Relaxed structures: SiGe

One point defect at a time was put into strained SiGe: Ge-on-Si antisite (next to 4 Si); Ge vacancy (next to 4 Ge); Ge vacancy (next to 1 Ge and 3 Si). The perfect cell has 32 atoms. Its lattice was held, and the atoms relaxed.

A neutral Ge vacancy (next to 4 Ge) in SiGe (P-3m1), under -1.2% of biaxial strain in the (0001) plane, 32-atom cell, relaxed in PBEsol (GPAW):
{"group": "P3m1", "cell": {"a": 7.737, "c": 12.969}, "sites": [["Ge", "1b", "1/3", "2/3", 0.2224], ["Ge", "1c", "2/3", "1/3", 0.7783], ["Ge", "1c", "2/3", "1/3", 0.9698], ["Ge", "3d", 0.169, 0.3381, 0.7832], ["Ge", "3d", 0.1972, 0.3945, 0.9771], ["Ge", "3d", 0.3212, 0.1606, 0.0257], ["Ge", "3d", 0.3365, 0.1683, 0.217], ["Si", "1b", "1/3", "2/3", 0.5278], ["Si", "1b", "1/3", "2/3", 0.7096], ["Si", "1c", "2/3", "1/3", 0.2873], ["Si", "1c", "2/3", "1/3", 0.4705], ["Si", "3d", 0.1647, 0.3294, 0.2828], ["Si", "3d", 0.1667, 0.3335, 0.4676], ["Si", "3d", 0.3309, 0.1655, 0.7155], ["Si", "3d", 0.3327, 0.1664, 0.5312]]}

A neutral Ge vacancy (next to 1 Ge and 3 Si) in SiGe (P-3m1), under -1.2% of biaxial strain in the (0001) plane, 32-atom cell, spin-polarized, relaxed in PBEsol (GPAW):
{"group": "P3m1", "cell": {"a": 7.737, "c": 12.969}, "sites": [["Ge", "1a", 0, 0, 0.0837], ["Ge", "1b", "1/3", "2/3", 0.7749], ["Ge", "1b", "1/3", "2/3", 0.965], ["Ge", "3d", 0.311, 0.1555, 0.9726], ["Ge", "3d", 0.3292, 0.1646, 0.7791], ["Ge", "3d", 0.5001, 0.0002, 0.222], ["Ge", "3d", 0.5016, 0.0032, 0.0321], ["Si", "1a", 0, 0, 0.5263], ["Si", "1a", 0, 0, 0.709], ["Si", "1b", "1/3", "2/3", 0.2867], ["Si", "1b", "1/3", "2/3", 0.4703], ["Si", "3d", 0.3134, 0.1567, 0.2783], ["Si", "3d", 0.3327, 0.1663, 0.4628], ["Si", "3d", 0.5009, 0.0017, 0.7125], ["Si", "3d", 0.5012, 0.0024, 0.5275]]}
